Computed properties of Cd2BiCl (P-6m2)

This crystal was built from Cd2AsCl (P3m1; itself made from CdSe by substitution) by replacing As by Bi.

GPAW relaxed the cell in PBE, with GPAW's PBE PAW data sets, plane waves to 550 eV, Gaussian smearing of 0.1 eV. That geometry also served for r2SCAN (VASP). A copy was also relaxed with the machine-learned potential PET-MAD-S 1.6.

Computing times, on virtual CPUs of a shared server
Method | k-points | One run
PBE (GPAW) | 9×9×5 | 2 min on 2 CPUs
r2SCAN (VASP) | 9×9×5 | not given
PET-MAD-S 1.6 | n/a | under 1 s on 1 CPU
One run is the wall time to compute the 4-atom cell from scratch, at fixed geometry with those k-points, plus any analysis of its bands, orbitals and charges, which differs between methods.

The cell's proportions changed by 31% as it relaxed. A machine-learned potential finds that this structure, once disturbed, distorts and gains at least 11 meV per atom. The density of states is a broadened average over interpolated bands, and can be 20% or more from the value at the Fermi level itself.

data_Cd2BiCl
_symmetry_space_group_name_H-M 'P-6m2'
_symmetry_Int_Tables_number 187
_cell_length_a 5.051
_cell_length_b 5.051
_cell_length_c 6.023
_cell_angle_alpha 90
_cell_angle_beta 90
_cell_angle_gamma 120
loop_
_atom_site_label
_atom_site_fract_x
_atom_site_fract_y
_atom_site_fract_z
Cl1 0.6667 0.3333 0
Bi1 0 0 0.5
Cd1 0 0 0
Cd2 0.6667 0.3333 0.5

Formation energy (eV/atom): PBE gives −0.306, PET-MAD-S 1.6 gives −0.402
Volume per atom (Å³): PBE gives 33.26, PET-MAD-S 1.6 gives 32.18
Density of states within 0.4 eV of E_F (states/eV per atom): PBE gives 0.25, r2SCAN gives 0.21

It has no band gap in PBE, and the states at the Fermi level are mainly Bi p and Cd s. With 12×12×7 k-points in place of 9×9×5, PBE gives a density of states within 0.4 eV of E_F of 0.27 states/eV per atom.

At 0 K, PET-MAD-S 1.6 finds a vibration that is very soft or unstable.